Relaxed structures: MnCo3Ga4

Films of MnCo3Ga4 with (110) faces were cut to different thicknesses. Each has the bulk's composition, and bare surfaces. The in-plane lattice was held at the bulk's, and all atoms relaxed.

MnCo3Ga4 (P4/mmm), spin-polarized, relaxed in r2SCAN (doubtful):
{"group": "P4/mmm", "cell": {"a": 2.839, "c": 12.099}, "sites": [["Co", "1b", 0, 0, 0.5], ["Co", "2g", 0, 0, 0.2622], ["Ga", "2h", 0.5, 0.5, 0.1441], ["Ga", "2h", 0.5, 0.5, 0.3811], ["Mn", "1a", 0, 0, 0]]}

The (110) surface of MnCo3Ga4 (P4/mmm), 3.9 Å film, spin-polarized, relaxed in PBEsol:
16
Lattice="12.121 0 0 0 3.9426 0 0 0 14.9713" pbc="T T F"
Ga 4.669 0 6.233
Ga 7.452 0 6.233
Ga 1.79 0 6.407
Ga 10.331 0 6.407
Mn 0 1.971 6.544
Co 3.302 1.971 6.624
Co 6.06 1.971 6.627
Co 8.819 1.971 6.624
Co 3.302 0 8.348
Co 6.06 0 8.344
Co 8.819 0 8.348
Mn 0 0 8.427
Ga 1.79 1.971 8.564
Ga 10.331 1.971 8.564
Ga 4.669 1.971 8.738
Ga 7.452 1.971 8.738

The (110) surface of MnCo3Ga4 (P4/mmm), 3.9 Å film, spin-polarized, relaxed in r2SCAN (doubtful):
16
Lattice="11.6853 0 0 0 4.0844 0 0 0 14.9713" pbc="T T F"
Ga 4.441 0 6.194
Ga 7.245 0 6.194
Ga 1.737 0 6.338
Ga 9.948 0 6.338
Mn 0 2.042 6.373
Co 3.142 2.042 6.546
Co 8.543 2.042 6.546
Co 5.843 2.042 6.643
Co 5.843 0 8.328
Co 3.142 0 8.425
Co 8.543 0 8.425
Mn 0 0 8.598
Ga 1.737 2.042 8.633
Ga 9.948 2.042 8.633
Ga 4.441 2.042 8.777
Ga 7.245 2.042 8.777

The (110) surface of MnCo3Ga4 (P4/mmm), 5.9 Å film, spin-polarized, relaxed in PBEsol:
24
Lattice="12.121 0 0 0 3.9426 0 0 0 16.9426" pbc="T T F"
Ga 4.635 0 6.291
Ga 7.486 0 6.291
Ga 1.768 0 6.391
Ga 10.353 0 6.391
Mn 0 1.971 6.616
Co 3.202 1.971 6.57
Co 6.06 1.971 6.561
Co 8.919 1.971 6.57
Mn 0 0 8.471
Co 3.198 0 8.471
Co 6.06 0 8.471
Co 8.923 0 8.471
Ga 1.744 1.971 8.471
Ga 4.633 1.971 8.471
Ga 7.488 1.971 8.471
Ga 10.377 1.971 8.471
Mn 0 1.971 10.327
Co 3.202 1.971 10.373
Co 6.06 1.971 10.381
Co 8.919 1.971 10.373
Ga 1.768 0 10.551
Ga 10.353 0 10.551
Ga 4.635 0 10.651
Ga 7.486 0 10.651

The (110) surface of MnCo3Ga4 (P4/mmm), 7.9 Å film, spin-polarized, relaxed in PBEsol:
32
Lattice="12.121 0 0 0 3.9426 0 0 0 18.9139" pbc="T T F"
Ga 4.623 0 6.266
Ga 7.497 0 6.266
Ga 1.752 0 6.37
Ga 10.369 0 6.37
Mn 0 1.971 6.622
Co 3.187 1.971 6.573
Co 6.06 1.971 6.56
Co 8.934 1.971 6.573
Mn 0 0 8.487
Co 3.179 0 8.494
Co 6.06 0 8.467
Co 8.942 0 8.494
Ga 1.715 1.971 8.466
Ga 4.626 1.971 8.464
Ga 7.495 1.971 8.464
Ga 10.406 1.971 8.466
Ga 1.715 0 10.448
Ga 4.626 0 10.449
Ga 7.495 0 10.449
Ga 10.406 0 10.448
Mn 0 1.971 10.426
Co 3.179 1.971 10.42
Co 6.06 1.971 10.446
Co 8.942 1.971 10.42
Mn 0 0 12.292
Co 3.187 0 12.34
Co 8.934 0 12.34
Co 6.06 0 12.354
Ga 1.752 1.971 12.544
Ga 10.369 1.971 12.544
Ga 4.623 1.971 12.648
Ga 7.497 1.971 12.648

The (110) surface of MnCo3Ga4 (P4/mmm), 7.9 Å film, spin-polarized, relaxed in r2SCAN (doubtful):
32
Lattice="11.6853 0 0 0 4.0844 0 0 0 18.9139" pbc="T T F"
Ga 1.697 0 6.23
Ga 9.988 0 6.23
Mn 0 2.042 6.186
Ga 4.467 0 6.317
Ga 7.218 0 6.317
Co 3.026 2.042 6.422
Co 8.659 2.042 6.422
Co 5.843 2.042 6.502
Mn 0 0 8.434
Ga 1.624 2.042 8.389
Ga 4.419 2.042 8.449
Ga 7.267 2.042 8.449
Ga 10.061 2.042 8.389
Co 2.982 0 8.454
Co 5.843 0 8.48
Co 8.703 0 8.454
Co 5.843 2.042 10.433
Ga 1.624 0 10.524
Ga 4.419 0 10.465
Ga 7.267 0 10.465
Ga 10.061 0 10.524
Mn 0 2.042 10.48
Co 2.982 2.042 10.46
Co 8.703 2.042 10.46
Co 5.843 0 12.412
Co 3.026 0 12.492
Co 8.659 0 12.492
Ga 4.467 2.042 12.596
Ga 7.218 2.042 12.596
Mn 0 0 12.728
Ga 1.697 2.042 12.684
Ga 9.988 2.042 12.684

The (110) surface of MnCo3Ga4 (P4/mmm), 9.9 Å film, spin-polarized, relaxed in PBEsol:
40
Lattice="12.121 0 0 0 3.9426 0 0 0 20.8852" pbc="T T F"
Ga 4.622 0 6.258
Ga 7.499 0 6.258
Ga 1.755 0 6.353
Ga 10.366 0 6.353
Mn 0 1.971 6.593
Co 3.178 1.971 6.579
Co 6.06 1.971 6.569
Co 8.943 1.971 6.579
Mn 0 0 8.479
Co 3.161 0 8.499
Co 6.06 0 8.473
Co 8.96 0 8.499
Ga 1.697 1.971 8.463
Ga 4.614 1.971 8.457
Ga 7.507 1.971 8.457
Ga 10.424 1.971 8.463
Ga 1.681 0 10.443
Ga 4.617 0 10.443
Ga 7.504 0 10.443
Ga 10.44 0 10.443
Mn 0 1.971 10.443
Co 3.163 1.971 10.443
Co 6.06 1.971 10.443
Co 8.958 1.971 10.443
Mn 0 0 12.406
Co 3.161 0 12.386
Co 6.06 0 12.412
Co 8.96 0 12.386
Ga 1.697 1.971 12.422
Ga 4.614 1.971 12.428
Ga 7.507 1.971 12.428
Ga 10.424 1.971 12.422
Mn 0 1.971 14.292
Co 3.178 1.971 14.306
Co 6.06 1.971 14.317
Co 8.943 1.971 14.306
Ga 1.755 0 14.532
Ga 10.366 0 14.532
Ga 4.622 0 14.627
Ga 7.499 0 14.627

The (110) surface of MnCo3Ga4 (P4/mmm), 9.9 Å film, spin-polarized, relaxed in r2SCAN (doubtful):
40
Lattice="11.6853 0 0 0 4.0844 0 0 0 20.8852" pbc="T T F"
Mn 0 2.042 6.124
Ga 1.719 0 6.19
Ga 9.966 0 6.19
Ga 4.466 0 6.289
Ga 7.219 0 6.289
Co 3.034 2.042 6.382
Co 8.651 2.042 6.382
Co 5.843 2.042 6.468
Ga 1.638 2.042 8.339
Ga 10.047 2.042 8.339
Mn 0 0 8.376
Ga 4.415 2.042 8.404
Ga 7.27 2.042 8.404
Co 2.988 0 8.463
Co 5.843 0 8.477
Co 8.697 0 8.463
Ga 1.609 0 10.443
Ga 4.418 0 10.443
Ga 7.268 0 10.443
Ga 10.076 0 10.443
Mn 0 2.042 10.443
Co 2.98 2.042 10.443
Co 5.843 2.042 10.443
Co 8.706 2.042 10.443
Co 2.988 0 12.422
Co 5.843 0 12.408
Co 8.697 0 12.422
Mn 0 0 12.509
Ga 1.638 2.042 12.546
Ga 4.415 2.042 12.481
Ga 7.27 2.042 12.481
Ga 10.047 2.042 12.546
Co 5.843 2.042 14.417
Co 3.034 2.042 14.503
Co 8.651 2.042 14.503
Ga 4.466 0 14.596
Ga 7.219 0 14.596
Ga 1.719 0 14.695
Ga 9.966 0 14.695
Mn 0 2.042 14.761
